Relaxed structures: C6H4S4

Hydrostatic pressure was applied to C6H4S4. The atoms and the lattice relaxed at each pressure.

C6H4S4 (P-1), relaxed in r2SCAN+D3(BJ) (our DFT code):
{"group": "P-1", "cell": {"a": 7.817, "b": 8.318, "c": 12.715, "alpha": 101.05, "beta": 99.71, "gamma": 95.67}, "sites": [["C", "2i", 0.0006, 0.5603, 0.9711], ["C", "2i", 0.0486, 0.2695, 0.1778], ["C", "2i", 0.0528, 0.8346, 0.9083], ["C", "2i", 0.0623, 0.9654, 0.4762], ["C", "2i", 0.1677, 0.4522, 0.6177], ["C", "2i", 0.261, 0.8616, 0.3429], ["C", "2i", 0.2821, 0.5596, 0.6956], ["C", "2i", 0.3414, 0.8418, 0.44], ["C", "2i", 0.3631, 0.3199, 0.921], ["C", "2i", 0.3745, 0.2227, 0.8265], ["C", "2i", 0.4415, 0.5009, 0.5336], ["C", "2i", 0.4696, 0.057, 0.9729], ["H", "2i", 0.0371, 0.406, 0.6252], ["H", "2i", 0.0938, 0.2374, 0.2552], ["H", "2i", 0.0997, 0.9619, 0.9101], ["H", "2i", 0.2566, 0.6145, 0.7746], ["H", "2i", 0.3107, 0.8341, 0.2681], ["H", "2i", 0.3222, 0.4414, 0.9296], ["H", "2i", 0.3428, 0.2545, 0.7476], ["H", "2i", 0.466, 0.7961, 0.455], ["S", "2i", 0.0616, 0.9385, 0.3355], ["S", "2i", 0.1107, 0.4699, 0.1648], ["S", "2i", 0.1131, 0.7603, 0.026], ["S", "2i", 0.2335, 0.382, 0.4949], ["S", "2i", 0.239, 0.894, 0.5506], ["S", "2i", 0.4129, 0.2439, 0.0393], ["S", "2i", 0.4378, 0.0288, 0.8301], ["S", "2i", 0.486, 0.6192, 0.6675]]}

C6H4S4 (P-1), relaxed in rVV10 (our DFT code):
{"group": "P-1", "cell": {"a": 7.81, "b": 8.351, "c": 12.679, "alpha": 101.12, "beta": 100.06, "gamma": 95.37}, "sites": [["C", "2i", 0, 0.5604, 0.971], ["C", "2i", 0.0507, 0.8359, 0.9074], ["C", "2i", 0.0522, 0.2682, 0.1795], ["C", "2i", 0.0625, 0.9653, 0.4758], ["C", "2i", 0.1648, 0.4511, 0.6177], ["C", "2i", 0.2617, 0.8619, 0.34], ["C", "2i", 0.2791, 0.5598, 0.6966], ["C", "2i", 0.344, 0.841, 0.4376], ["C", "2i", 0.3634, 0.3227, 0.9201], ["C", "2i", 0.3732, 0.2245, 0.8246], ["C", "2i", 0.441, 0.5005, 0.5336], ["C", "2i", 0.4696, 0.0572, 0.9727], ["H", "2i", 0.0335, 0.4044, 0.6248], ["H", "2i", 0.0979, 0.9633, 0.9093], ["H", "2i", 0.0984, 0.236, 0.2577], ["H", "2i", 0.253, 0.6156, 0.7761], ["H", "2i", 0.3111, 0.8362, 0.2643], ["H", "2i", 0.3234, 0.4452, 0.9289], ["H", "2i", 0.3405, 0.2561, 0.7449], ["H", "2i", 0.47, 0.7955, 0.4525], ["S", "2i", 0.0597, 0.9391, 0.333], ["S", "2i", 0.1133, 0.7616, 0.0269], ["S", "2i", 0.1151, 0.4695, 0.1665], ["S", "2i", 0.2318, 0.3792, 0.4939], ["S", "2i", 0.2418, 0.8915, 0.5503], ["S", "2i", 0.4142, 0.2465, 0.04], ["S", "2i", 0.4356, 0.0284, 0.8278], ["S", "2i", 0.485, 0.6204, 0.6692]]}

C6H4S4 (P-1), relaxed in r2SCAN+rVV10 (VASP):
{"group": "P-1", "cell": {"a": 7.765, "b": 8.286, "c": 12.66, "alpha": 101.12, "beta": 99.68, "gamma": 95.8}, "sites": [["C", "2i", 0.0008, 0.5608, 0.9711], ["C", "2i", 0.0495, 0.2689, 0.1784], ["C", "2i", 0.0531, 0.836, 0.9083], ["C", "2i", 0.0627, 0.9647, 0.4762], ["C", "2i", 0.1655, 0.4523, 0.6182], ["C", "2i", 0.2623, 0.8597, 0.3426], ["C", "2i", 0.2815, 0.56, 0.6969], ["C", "2i", 0.343, 0.84, 0.4404], ["C", "2i", 0.3624, 0.3204, 0.9203], ["C", "2i", 0.3747, 0.2223, 0.8253], ["C", "2i", 0.441, 0.5009, 0.5338], ["C", "2i", 0.4692, 0.057, 0.9727], ["H", "2i", 0.0336, 0.4061, 0.6259], ["H", "2i", 0.0952, 0.2367, 0.2563], ["H", "2i", 0.1002, 0.9643, 0.9101], ["H", "2i", 0.2561, 0.6152, 0.7766], ["H", "2i", 0.3126, 0.8315, 0.2673], ["H", "2i", 0.3209, 0.4425, 0.9287], ["H", "2i", 0.3432, 0.254, 0.7458], ["H", "2i", 0.4686, 0.7941, 0.4556], ["S", "2i", 0.0622, 0.9373, 0.3351], ["S", "2i", 0.1116, 0.4699, 0.1651], ["S", "2i", 0.1141, 0.7616, 0.0263], ["S", "2i", 0.2313, 0.3821, 0.495], ["S", "2i", 0.2393, 0.8926, 0.5511], ["S", "2i", 0.4112, 0.2442, 0.0388], ["S", "2i", 0.4377, 0.0279, 0.8295], ["S", "2i", 0.4866, 0.6191, 0.6684]]}

C6H4S4 (P-1), at 0.5 GPa, relaxed in r2SCAN+D3(BJ) (our DFT code):
{"group": "P-1", "cell": {"a": 7.676, "b": 8.26, "c": 12.556, "alpha": 100.97, "beta": 99.6, "gamma": 96.13}, "sites": [["C", "2i", 0.0004, 0.4389, 0.029], ["C", "2i", 0.0501, 0.8378, 0.9077], ["C", "2i", 0.0527, 0.268, 0.1795], ["C", "2i", 0.063, 0.9644, 0.4761], ["C", "2i", 0.1618, 0.4519, 0.6195], ["C", "2i", 0.2644, 0.8583, 0.3417], ["C", "2i", 0.2792, 0.5601, 0.6983], ["C", "2i", 0.3449, 0.8377, 0.44], ["C", "2i", 0.3638, 0.3205, 0.9178], ["C", "2i", 0.3742, 0.2209, 0.8226], ["C", "2i", 0.4404, 0.5009, 0.534], ["C", "2i", 0.4693, 0.0567, 0.9721], ["H", "2i", 0.0287, 0.4053, 0.6274], ["H", "2i", 0.0972, 0.9663, 0.9092], ["H", "2i", 0.0985, 0.2361, 0.2579], ["H", "2i", 0.2539, 0.6153, 0.7784], ["H", "2i", 0.3153, 0.83, 0.2662], ["H", "2i", 0.3233, 0.4429, 0.9256], ["H", "2i", 0.3416, 0.2513, 0.7424], ["H", "2i", 0.4708, 0.7911, 0.4553], ["S", "2i", 0.0632, 0.9376, 0.3339], ["S", "2i", 0.1119, 0.7636, 0.027], ["S", "2i", 0.1152, 0.4702, 0.166], ["S", "2i", 0.2278, 0.3814, 0.4951], ["S", "2i", 0.24, 0.8905, 0.5517], ["S", "2i", 0.4138, 0.2459, 0.0381], ["S", "2i", 0.4358, 0.0256, 0.8276], ["S", "2i", 0.487, 0.6202, 0.6694]]}

C6H4S4 (P-1), at 0.5 GPa, relaxed in rVV10 (our DFT code):
{"group": "P-1", "cell": {"a": 7.691, "b": 8.274, "c": 12.564, "alpha": 101.15, "beta": 100.19, "gamma": 95.65}, "sites": [["C", "2i", 0.0008, 0.4391, 0.0293], ["C", "2i", 0.0488, 0.8385, 0.9064], ["C", "2i", 0.0551, 0.2678, 0.1815], ["C", "2i", 0.0627, 0.9644, 0.4754], ["C", "2i", 0.1611, 0.452, 0.6198], ["C", "2i", 0.2633, 0.8607, 0.3383], ["C", "2i", 0.2784, 0.5622, 0.699], ["C", "2i", 0.3468, 0.8384, 0.4365], ["C", "2i", 0.3635, 0.3238, 0.917], ["C", "2i", 0.3742, 0.2238, 0.8212], ["C", "2i", 0.4405, 0.501, 0.534], ["C", "2i", 0.4689, 0.057, 0.9719], ["H", "2i", 0.0278, 0.405, 0.6274], ["H", "2i", 0.0961, 0.9673, 0.908], ["H", "2i", 0.1016, 0.2361, 0.2607], ["H", "2i", 0.2531, 0.6193, 0.7792], ["H", "2i", 0.3134, 0.8357, 0.2619], ["H", "2i", 0.3236, 0.4474, 0.9251], ["H", "2i", 0.3428, 0.2551, 0.7404], ["H", "2i", 0.4746, 0.7925, 0.4513], ["S", "2i", 0.059, 0.939, 0.3314], ["S", "2i", 0.112, 0.7652, 0.0275], ["S", "2i", 0.1182, 0.471, 0.1681], ["S", "2i", 0.2275, 0.3784, 0.4947], ["S", "2i", 0.243, 0.8878, 0.5502], ["S", "2i", 0.4116, 0.2477, 0.0386], ["S", "2i", 0.4348, 0.0257, 0.8256], ["S", "2i", 0.4872, 0.6231, 0.6705]]}

C6H4S4 (P-1), at 0.5 GPa, relaxed in r2SCAN+rVV10 (VASP):
{"group": "P-1", "cell": {"a": 7.638, "b": 8.232, "c": 12.52, "alpha": 101.1, "beta": 99.66, "gamma": 96.18}, "sites": [["C", "2i", 0.0003, 0.4387, 0.0291], ["C", "2i", 0.0507, 0.8387, 0.9078], ["C", "2i", 0.0532, 0.2677, 0.1797], ["C", "2i", 0.0632, 0.9638, 0.4759], ["C", "2i", 0.1602, 0.4519, 0.6198], ["C", "2i", 0.265, 0.8573, 0.3411], ["C", "2i", 0.2788, 0.5608, 0.6992], ["C", "2i", 0.346, 0.8366, 0.4398], ["C", "2i", 0.3633, 0.3211, 0.9174], ["C", "2i", 0.3744, 0.2208, 0.8217], ["C", "2i", 0.44, 0.501, 0.5342], ["C", "2i", 0.4689, 0.0568, 0.9719], ["H", "2i", 0.0259, 0.4053, 0.6277], ["H", "2i", 0.098, 0.9682, 0.9096], ["H", "2i", 0.0996, 0.2355, 0.2585], ["H", "2i", 0.2535, 0.6167, 0.7797], ["H", "2i", 0.3162, 0.8288, 0.2652], ["H", "2i", 0.3225, 0.4442, 0.9251], ["H", "2i", 0.3423, 0.2513, 0.741], ["H", "2i", 0.473, 0.7901, 0.4553], ["S", "2i", 0.063, 0.9366, 0.3334], ["S", "2i", 0.1132, 0.7642, 0.0271], ["S", "2i", 0.1159, 0.4703, 0.1664], ["S", "2i", 0.2264, 0.3808, 0.4951], ["S", "2i", 0.2403, 0.8892, 0.5516], ["S", "2i", 0.4123, 0.2462, 0.0379], ["S", "2i", 0.4355, 0.0247, 0.827], ["S", "2i", 0.4875, 0.6207, 0.67]]}

C6H4S4 (P-1), at 0.5 GPa, relaxed in HSE06+D3(BJ) (our DFT code):
{"group": "P-1", "cell": {"a": 7.656, "b": 8.23, "c": 12.525, "alpha": 100.99, "beta": 99.81, "gamma": 95.92}, "sites": [["C", "2i", 0.0004, 0.4391, 0.029], ["C", "2i", 0.0503, 0.8376, 0.9076], ["C", "2i", 0.0532, 0.2676, 0.1794], ["C", "2i", 0.0632, 0.9649, 0.4761], ["C", "2i", 0.1625, 0.452, 0.6192], ["C", "2i", 0.2643, 0.8594, 0.3416], ["C", "2i", 0.2792, 0.5609, 0.6977], ["C", "2i", 0.3454, 0.8388, 0.4398], ["C", "2i", 0.3639, 0.3213, 0.918], ["C", "2i", 0.3741, 0.222, 0.8229], ["C", "2i", 0.4406, 0.501, 0.5339], ["C", "2i", 0.4698, 0.057, 0.9722], ["H", "2i", 0.0293, 0.4053, 0.6271], ["H", "2i", 0.0975, 0.9665, 0.9094], ["H", "2i", 0.0996, 0.2347, 0.2578], ["H", "2i", 0.2535, 0.6166, 0.7778], ["H", "2i", 0.3151, 0.8313, 0.2659], ["H", "2i", 0.3234, 0.4442, 0.9258], ["H", "2i", 0.3418, 0.2532, 0.7426], ["H", "2i", 0.4718, 0.7919, 0.4551], ["S", "2i", 0.0627, 0.9388, 0.334], ["S", "2i", 0.1125, 0.7631, 0.0269], ["S", "2i", 0.1159, 0.4699, 0.1661], ["S", "2i", 0.2289, 0.3806, 0.495], ["S", "2i", 0.2408, 0.8911, 0.5515], ["S", "2i", 0.4143, 0.2464, 0.0383], ["S", "2i", 0.4364, 0.0263, 0.8277], ["S", "2i", 0.4868, 0.6213, 0.6689]]}

C6H4S4 (P-1), at 1 GPa, relaxed in r2SCAN+D3(BJ) (our DFT code):
{"group": "P-1", "cell": {"a": 7.575, "b": 8.191, "c": 12.449, "alpha": 101.03, "beta": 99.75, "gamma": 96.32}, "sites": [["C", "2i", 0.001, 0.4386, 0.0292], ["C", "2i", 0.0486, 0.8402, 0.9069], ["C", "2i", 0.0553, 0.2674, 0.1811], ["C", "2i", 0.0631, 0.9635, 0.4757], ["C", "2i", 0.1587, 0.4522, 0.6211], ["C", "2i", 0.2661, 0.8579, 0.34], ["C", "2i", 0.2783, 0.5623, 0.7002], ["C", "2i", 0.3477, 0.836, 0.4388], ["C", "2i", 0.3641, 0.3218, 0.9151], ["C", "2i", 0.3749, 0.2203, 0.8195], ["C", "2i", 0.4399, 0.5012, 0.5344], ["C", "2i", 0.4686, 0.0565, 0.9715], ["H", "2i", 0.0238, 0.4054, 0.6293], ["H", "2i", 0.0957, 0.9701, 0.9084], ["H", "2i", 0.1016, 0.2357, 0.2604], ["H", "2i", 0.2533, 0.6191, 0.7808], ["H", "2i", 0.3176, 0.8309, 0.2639], ["H", "2i", 0.3243, 0.4455, 0.9224], ["H", "2i", 0.3437, 0.2505, 0.7383], ["H", "2i", 0.4755, 0.7897, 0.4542], ["S", "2i", 0.0626, 0.9375, 0.3323], ["S", "2i", 0.1114, 0.7665, 0.0275], ["S", "2i", 0.1183, 0.4713, 0.1674], ["S", "2i", 0.2246, 0.3798, 0.4957], ["S", "2i", 0.2411, 0.8869, 0.5513], ["S", "2i", 0.4116, 0.2474, 0.037], ["S", "2i", 0.4345, 0.0229, 0.8257], ["S", "2i", 0.4884, 0.6226, 0.6705]]}

C6H4S4 (P-1), at 1 GPa, relaxed in rVV10 (our DFT code):
{"group": "P-1", "cell": {"a": 7.587, "b": 8.233, "c": 12.458, "alpha": 101.14, "beta": 100.07, "gamma": 96.06}, "sites": [["C", "2i", 0.0015, 0.4386, 0.0294], ["C", "2i", 0.0475, 0.8408, 0.9062], ["C", "2i", 0.0581, 0.2667, 0.1823], ["C", "2i", 0.0632, 0.9637, 0.4753], ["C", "2i", 0.1568, 0.4513, 0.6213], ["C", "2i", 0.2661, 0.8579, 0.3378], ["C", "2i", 0.2764, 0.5624, 0.701], ["C", "2i", 0.3492, 0.8352, 0.4369], ["C", "2i", 0.3637, 0.3238, 0.9148], ["C", "2i", 0.3735, 0.222, 0.8185], ["C", "2i", 0.4396, 0.501, 0.5343], ["C", "2i", 0.4688, 0.0568, 0.9714], ["H", "2i", 0.0216, 0.4039, 0.6294], ["H", "2i", 0.0951, 0.9706, 0.9078], ["H", "2i", 0.1052, 0.2349, 0.2621], ["H", "2i", 0.2514, 0.6197, 0.7821], ["H", "2i", 0.3172, 0.8321, 0.261], ["H", "2i", 0.3238, 0.4479, 0.9224], ["H", "2i", 0.3413, 0.2521, 0.7368], ["H", "2i", 0.478, 0.7886, 0.452], ["S", "2i", 0.0608, 0.9383, 0.3304], ["S", "2i", 0.112, 0.7674, 0.0282], ["S", "2i", 0.1222, 0.4712, 0.1689], ["S", "2i", 0.2231, 0.3778, 0.4949], ["S", "2i", 0.2432, 0.8852, 0.551], ["S", "2i", 0.4126, 0.2493, 0.0379], ["S", "2i", 0.4328, 0.0228, 0.8239], ["S", "2i", 0.4879, 0.6241, 0.6718]]}

C6H4S4 (P-1), at 1 GPa, relaxed in r2SCAN+rVV10 (VASP):
{"group": "P-1", "cell": {"a": 7.543, "b": 8.178, "c": 12.413, "alpha": 101.09, "beta": 99.79, "gamma": 96.34}, "sites": [["C", "2i", 0.0009, 0.4383, 0.0293], ["C", "2i", 0.0494, 0.8409, 0.9072], ["C", "2i", 0.0559, 0.2668, 0.1812], ["C", "2i", 0.0633, 0.9632, 0.4756], ["C", "2i", 0.1571, 0.4521, 0.6213], ["C", "2i", 0.2665, 0.8564, 0.3396], ["C", "2i", 0.2776, 0.5628, 0.7009], ["C", "2i", 0.3485, 0.8348, 0.439], ["C", "2i", 0.3637, 0.322, 0.9148], ["C", "2i", 0.3751, 0.2201, 0.8188], ["C", "2i", 0.4395, 0.5013, 0.5345], ["C", "2i", 0.4684, 0.0566, 0.9712], ["H", "2i", 0.0213, 0.4051, 0.6296], ["H", "2i", 0.0968, 0.9714, 0.9088], ["H", "2i", 0.1028, 0.2346, 0.2608], ["H", "2i", 0.2525, 0.62, 0.782], ["H", "2i", 0.3182, 0.8286, 0.2631], ["H", "2i", 0.3234, 0.4462, 0.922], ["H", "2i", 0.3439, 0.2504, 0.7371], ["H", "2i", 0.4772, 0.7884, 0.4545], ["S", "2i", 0.0626, 0.9365, 0.3319], ["S", "2i", 0.113, 0.7666, 0.0277], ["S", "2i", 0.1191, 0.4708, 0.1677], ["S", "2i", 0.2234, 0.3795, 0.4957], ["S", "2i", 0.2413, 0.8862, 0.5515], ["S", "2i", 0.4108, 0.2473, 0.0368], ["S", "2i", 0.4343, 0.0224, 0.8252], ["S", "2i", 0.4885, 0.6229, 0.671]]}

C6H4S4 (P-1), at 1 GPa, relaxed in HSE06+D3(BJ) (our DFT code):
{"group": "P-1", "cell": {"a": 7.549, "b": 8.169, "c": 12.407, "alpha": 101.04, "beta": 99.99, "gamma": 96.15}, "sites": [["C", "2i", 0.0012, 0.4387, 0.0292], ["C", "2i", 0.0486, 0.8397, 0.9069], ["C", "2i", 0.0562, 0.2672, 0.181], ["C", "2i", 0.0635, 0.9644, 0.4758], ["C", "2i", 0.159, 0.4523, 0.6207], ["C", "2i", 0.266, 0.8587, 0.3402], ["C", "2i", 0.2781, 0.5631, 0.6996], ["C", "2i", 0.3481, 0.8369, 0.439], ["C", "2i", 0.3639, 0.3222, 0.9152], ["C", "2i", 0.3747, 0.2212, 0.8196], ["C", "2i", 0.44, 0.5013, 0.5343], ["C", "2i", 0.4692, 0.0569, 0.9715], ["H", "2i", 0.024, 0.4053, 0.6289], ["H", "2i", 0.0959, 0.9697, 0.9085], ["H", "2i", 0.1031, 0.2348, 0.2604], ["H", "2i", 0.2527, 0.6202, 0.7803], ["H", "2i", 0.3173, 0.8315, 0.2638], ["H", "2i", 0.3241, 0.4463, 0.9224], ["H", "2i", 0.3434, 0.252, 0.7383], ["H", "2i", 0.4763, 0.7901, 0.4544], ["S", "2i", 0.0623, 0.9384, 0.3324], ["S", "2i", 0.1118, 0.766, 0.0277], ["S", "2i", 0.1193, 0.4709, 0.1675], ["S", "2i", 0.225, 0.3793, 0.4955], ["S", "2i", 0.2422, 0.8879, 0.5515], ["S", "2i", 0.4122, 0.2477, 0.0371], ["S", "2i", 0.4351, 0.0239, 0.8256], ["S", "2i", 0.4882, 0.6237, 0.6703]]}

C6H4S4 (P-1), at 1.5 GPa, relaxed in r2SCAN+D3(BJ) (our DFT code):
{"group": "P-1", "cell": {"a": 7.493, "b": 8.153, "c": 12.353, "alpha": 101.09, "beta": 99.85, "gamma": 96.48}, "sites": [["C", "2i", 0.0013, 0.4383, 0.0293], ["C", "2i", 0.0484, 0.8419, 0.9069], ["C", "2i", 0.0575, 0.2663, 0.1818], ["C", "2i", 0.0634, 0.963, 0.4755], ["C", "2i", 0.1555, 0.4519, 0.6221], ["C", "2i", 0.2678, 0.8563, 0.3391], ["C", "2i", 0.2769, 0.5632, 0.7018], ["C", "2i", 0.3499, 0.834, 0.4388], ["C", "2i", 0.3646, 0.3224, 0.9133], ["C", "2i", 0.3751, 0.2195, 0.8173], ["C", "2i", 0.4393, 0.5014, 0.5346], ["C", "2i", 0.4685, 0.0564, 0.971], ["H", "2i", 0.0193, 0.4046, 0.6305], ["H", "2i", 0.0959, 0.9725, 0.9086], ["H", "2i", 0.1045, 0.2342, 0.2615], ["H", "2i", 0.252, 0.6207, 0.783], ["H", "2i", 0.3199, 0.8291, 0.2626], ["H", "2i", 0.3249, 0.4467, 0.9202], ["H", "2i", 0.3438, 0.2491, 0.7352], ["H", "2i", 0.4791, 0.7878, 0.4544], ["S", "2i", 0.0628, 0.9368, 0.331], ["S", "2i", 0.1128, 0.7678, 0.0282], ["S", "2i", 0.1211, 0.4712, 0.1684], ["S", "2i", 0.2215, 0.3788, 0.4957], ["S", "2i", 0.2418, 0.8847, 0.5518], ["S", "2i", 0.4119, 0.2486, 0.0365], ["S", "2i", 0.4333, 0.0209, 0.8241], ["S", "2i", 0.4891, 0.6242, 0.6717]]}

C6H4S4 (P-1), at 1.5 GPa, relaxed in rVV10 (our DFT code):
{"group": "P-1", "cell": {"a": 7.51, "b": 8.193, "c": 12.385, "alpha": 101.17, "beta": 100.09, "gamma": 96.22}, "sites": [["C", "2i", 0.0016, 0.4383, 0.0295], ["C", "2i", 0.0469, 0.8424, 0.9059], ["C", "2i", 0.0591, 0.2664, 0.1832], ["C", "2i", 0.0635, 0.9631, 0.4752], ["C", "2i", 0.1539, 0.4517, 0.6225], ["C", "2i", 0.2688, 0.8571, 0.3375], ["C", "2i", 0.2757, 0.5631, 0.7026], ["C", "2i", 0.3521, 0.8341, 0.4373], ["C", "2i", 0.3638, 0.3243, 0.913], ["C", "2i", 0.3734, 0.221, 0.8164], ["C", "2i", 0.439, 0.5011, 0.5345], ["C", "2i", 0.4685, 0.0567, 0.9709], ["H", "2i", 0.0172, 0.4046, 0.6308], ["H", "2i", 0.0942, 0.973, 0.9075], ["H", "2i", 0.106, 0.2347, 0.2636], ["H", "2i", 0.2513, 0.6208, 0.7842], ["H", "2i", 0.3209, 0.8313, 0.2606], ["H", "2i", 0.324, 0.449, 0.9201], ["H", "2i", 0.3412, 0.2505, 0.7339], ["H", "2i", 0.4824, 0.7881, 0.4529], ["S", "2i", 0.0617, 0.9377, 0.3295], ["S", "2i", 0.1122, 0.769, 0.0286], ["S", "2i", 0.1235, 0.472, 0.1697], ["S", "2i", 0.2198, 0.3777, 0.4951], ["S", "2i", 0.2439, 0.8834, 0.5516], ["S", "2i", 0.4124, 0.2505, 0.0372], ["S", "2i", 0.4319, 0.0209, 0.8226], ["S", "2i", 0.4892, 0.6247, 0.6726]]}

C6H4S4 (P-1), at 1.5 GPa, relaxed in r2SCAN+rVV10 (VASP):
{"group": "P-1", "cell": {"a": 7.463, "b": 8.139, "c": 12.325, "alpha": 101.08, "beta": 99.8, "gamma": 96.54}, "sites": [["C", "2i", 0.0012, 0.4379, 0.0293], ["C", "2i", 0.0488, 0.843, 0.9072], ["C", "2i", 0.058, 0.2656, 0.1819], ["C", "2i", 0.0636, 0.9626, 0.4754], ["C", "2i", 0.1538, 0.4516, 0.6223], ["C", "2i", 0.2685, 0.8552, 0.3389], ["C", "2i", 0.276, 0.5632, 0.7023], ["C", "2i", 0.3508, 0.833, 0.439], ["C", "2i", 0.3642, 0.3228, 0.913], ["C", "2i", 0.3752, 0.2195, 0.8165], ["C", "2i", 0.4388, 0.5014, 0.5347], ["C", "2i", 0.4683, 0.0565, 0.9708], ["H", "2i", 0.0166, 0.4042, 0.6308], ["H", "2i", 0.0964, 0.9742, 0.9088], ["H", "2i", 0.1053, 0.2331, 0.2619], ["H", "2i", 0.2509, 0.621, 0.7839], ["H", "2i", 0.321, 0.8273, 0.262], ["H", "2i", 0.3242, 0.4475, 0.9197], ["H", "2i", 0.3441, 0.2492, 0.7341], ["H", "2i", 0.4808, 0.7866, 0.4547], ["S", "2i", 0.0632, 0.9361, 0.3308], ["S", "2i", 0.1136, 0.7682, 0.0283], ["S", "2i", 0.1218, 0.4707, 0.1683], ["S", "2i", 0.2204, 0.3786, 0.4958], ["S", "2i", 0.2419, 0.884, 0.5519], ["S", "2i", 0.411, 0.2485, 0.0362], ["S", "2i", 0.4332, 0.0206, 0.8238], ["S", "2i", 0.4889, 0.6241, 0.6719]]}

C6H4S4 (P-1), at 1.5 GPa, relaxed in HSE06+D3(BJ) (our DFT code):
{"group": "P-1", "cell": {"a": 7.466, "b": 8.126, "c": 12.318, "alpha": 101.1, "beta": 100.04, "gamma": 96.29}, "sites": [["C", "2i", 0.0015, 0.4383, 0.0293], ["C", "2i", 0.0478, 0.8417, 0.9066], ["C", "2i", 0.0581, 0.2662, 0.1821], ["C", "2i", 0.0637, 0.9636, 0.4756], ["C", "2i", 0.1559, 0.4524, 0.6219], ["C", "2i", 0.2687, 0.8573, 0.3394], ["C", "2i", 0.2768, 0.5639, 0.7015], ["C", "2i", 0.3511, 0.8349, 0.439], ["C", "2i", 0.3639, 0.3229, 0.9134], ["C", "2i", 0.3742, 0.2203, 0.8173], ["C", "2i", 0.4395, 0.5016, 0.5346], ["C", "2i", 0.4688, 0.0566, 0.9711], ["H", "2i", 0.0194, 0.4052, 0.6304], ["H", "2i", 0.0951, 0.9726, 0.9082], ["H", "2i", 0.1054, 0.2338, 0.2621], ["H", "2i", 0.2517, 0.6216, 0.7828], ["H", "2i", 0.321, 0.8303, 0.2627], ["H", "2i", 0.3239, 0.4475, 0.9201], ["H", "2i", 0.3426, 0.2503, 0.7351], ["H", "2i", 0.4807, 0.7881, 0.4547], ["S", "2i", 0.063, 0.9381, 0.3313], ["S", "2i", 0.1126, 0.7677, 0.0283], ["S", "2i", 0.1216, 0.4714, 0.1686], ["S", "2i", 0.222, 0.3787, 0.4955], ["S", "2i", 0.2426, 0.8853, 0.552], ["S", "2i", 0.4123, 0.2489, 0.0366], ["S", "2i", 0.4338, 0.0216, 0.8241], ["S", "2i", 0.4892, 0.6251, 0.6715]]}
